Computed properties of Ru2O5 (C2/m)

The starting structure is a calculated one from the Open Quantum Materials Database.

Method
The geometry is from r2SCAN (our DFT code, 500 eV cutoff) under symmetry constraints. Single-point runs followed with the hybrid HSE06 (our DFT code). Values from PBEsol (our DFT code) and the machine-learned potential MACE-MPA-0 follow a separate relaxation.

Computing times, on virtual CPUs of a shared Intel Xeon server
Method | k-points | One run
r2SCAN (our DFT code) | 10×10×7 | 73 s on 1 CPU
r2SCAN (VASP) | 10×10×7 | not given
PBEsol (our DFT code) | 10×10×7 | 82 s on 1 CPU
r2SCAN+SOC (our DFT code) | 10×10×7 | 2.1 min on 2 CPUs
HSE06 (our DFT code) | 10×10×7 | 78 s on 6 CPUs
MACE-MPA-0 | n/a | under 1 s on 1 CPU
PBEsol+DMFT (w2dynamics) | 10×10×10 | not given
One run is the wall time to compute the 7-atom cell from scratch, at fixed geometry with those k-points, plus any analysis of its bands, orbitals and charges, which differs between methods. DMFT's k-points and times are for primitive cells, which can have fewer atoms, and one run covers its bands and all the iterations of its loop.

HSE06 tends to make a metal's bands too wide and its moments too large, so a GGA is often nearer to measurement. The density of states is a broadened average over interpolated bands, and can be 20% or more from the value at the Fermi level itself.

Properties
Formation energy (eV/atom): r2SCAN gives −0.911, PBEsol gives −0.900, MACE-MPA-0 gives −0.962
Volume per atom (Å³): r2SCAN gives 12.58, PBEsol gives 12.56, MACE-MPA-0 gives 13.36
Bulk modulus (GPa): PBEsol gives 132, MACE-MPA-0 gives 89
Density of states at E_F (states/eV per atom): r2SCAN gives 0.35, HSE06 gives 0.14, PBEsol gives 0.39
Shear modulus (GPa): PBEsol gives 53, MACE-MPA-0 gives 27
Debye temperature from elasticity (K): PBEsol gives 452, MACE-MPA-0 gives 330
Highest phonon at Γ (cm⁻¹): PBEsol gives 805, MACE-MPA-0 gives 675

It has no band gap in r2SCAN, and the states at the Fermi level are mainly Ru d and O p. It has none in HSE06 either. Dynamical mean-field theory (PBEsol+DMFT in w2dynamics; U = 4.8 eV and J = 0.62 eV on Ru d; a static U of 8 eV on O p) describes the paramagnet at 600 K. Such results depend on U and J, and some true Mott insulators stay metals. The paramagnet is a Fermi liquid. It has a mass enhancement of 1.2 and no large unscreened d moment.

Stability
At 0 K, PBEsol finds no imaginary vibration at the zone centre, though MACE-MPA-0 finds a vibration that is very soft or unstable.

Structure
The crystal is monoclinic (C2/m). Its primitive cell in POSCAR format:
Ru2O5
1.0
-1.8688 4.735 0.0216
1.982 4.6886 -0.0402
-0.1202 -3.5234 -4.8433
O Ru
5 2
Direct
0 0 0
0.3494 0.3494 0.1209
0.6506 0.6506 0.8791
0.8657 0.8657 0.4626
0.1343 0.1343 0.5374
0.0936 0.0936 0.8051
0.9064 0.9064 0.1949